Relaxed structures: Ti3V2Si3

One point defect at a time was put into Ti3V2Si3: V vacancy; Ti-on-V antisite. The perfect cell has 32 atoms. Its lattice was held, and the atoms relaxed.

Ti3V2Si3 (P63/mcm), relaxed in r2SCAN (VASP):
{"group": "P6_3/mcm", "cell": {"a": 7.313, "c": 4.924}, "sites": [["Si", "6g", 0, 0.3992, 0.25], ["Ti", "6g", 0, 0.2461, 0.75], ["V", "4d", "1/3", "2/3", 0]]}

A neutral V vacancy in Ti3V2Si3 (P63/mcm), 32-atom cell, relaxed in r2SCAN (VASP):
{"group": "P312", "cell": {"a": 7.313, "c": 9.848}, "sites": [["Si", "6l", 0.0012, 0.3999, 0.3754], ["Si", "6l", 0.0039, 0.4039, 0.8767], ["Ti", "6l", 0.2459, 0.003, 0.1277], ["Ti", "6l", 0.2468, 0.001, 0.6252], ["V", "1d", "1/3", "2/3", 0.5], ["V", "1e", "2/3", "1/3", 0], ["V", "1f", "2/3", "1/3", 0.5], ["V", "2h", "1/3", "2/3", 0.2458], ["V", "2i", "2/3", "1/3", 0.2513]]}

A neutral V vacancy in Ti3V2Si3 (P63/mcm), 32-atom cell, relaxed in LDA (Quantum ESPRESSO):
{"group": "P312", "cell": {"a": 7.214, "c": 9.693}, "sites": [["Si", "6l", 0.0012, 0.4002, 0.3756], ["Si", "6l", 0.0058, 0.4057, 0.8782], ["Ti", "6l", 0.2444, 0.0043, 0.1282], ["Ti", "6l", 0.2457, 0.0009, 0.6258], ["V", "1d", "1/3", "2/3", 0.5], ["V", "1e", "2/3", "1/3", 0], ["V", "1f", "2/3", "1/3", 0.5], ["V", "2h", "1/3", "2/3", 0.2468], ["V", "2i", "2/3", "1/3", 0.2507]]}

A neutral Ti-on-V antisite in Ti3V2Si3 (P63/mcm), 32-atom cell, relaxed in r2SCAN (VASP):
{"group": "P312", "cell": {"a": 7.313, "c": 9.848}, "sites": [["Si", "6l", 0.3995, 0.0029, 0.8712], ["Si", "6l", 0.3998, 0.0006, 0.3754], ["Ti", "1c", "1/3", "2/3", 0], ["Ti", "6l", 0.0002, 0.2456, 0.6243], ["Ti", "6l", 0.0009, 0.247, 0.1253], ["V", "1d", "1/3", "2/3", 0.5], ["V", "1e", "2/3", "1/3", 0], ["V", "1f", "2/3", "1/3", 0.5], ["V", "2h", "1/3", "2/3", 0.2533], ["V", "2i", "2/3", "1/3", 0.2509]]}

A neutral Ti-on-V antisite in Ti3V2Si3 (P63/mcm), 32-atom cell, relaxed in LDA (Quantum ESPRESSO):
{"group": "P312", "cell": {"a": 7.214, "c": 9.693}, "sites": [["Si", "6l", 0.3999, 0.003, 0.8714], ["Si", "6l", 0.4001, 0.0005, 0.3754], ["Ti", "1c", "1/3", "2/3", 0], ["Ti", "6l", 0, 0.244, 0.6243], ["Ti", "6l", 0.0008, 0.2457, 0.1253], ["V", "1d", "1/3", "2/3", 0.5], ["V", "1e", "2/3", "1/3", 0], ["V", "1f", "2/3", "1/3", 0.5], ["V", "2h", "1/3", "2/3", 0.2529], ["V", "2i", "2/3", "1/3", 0.251]]}
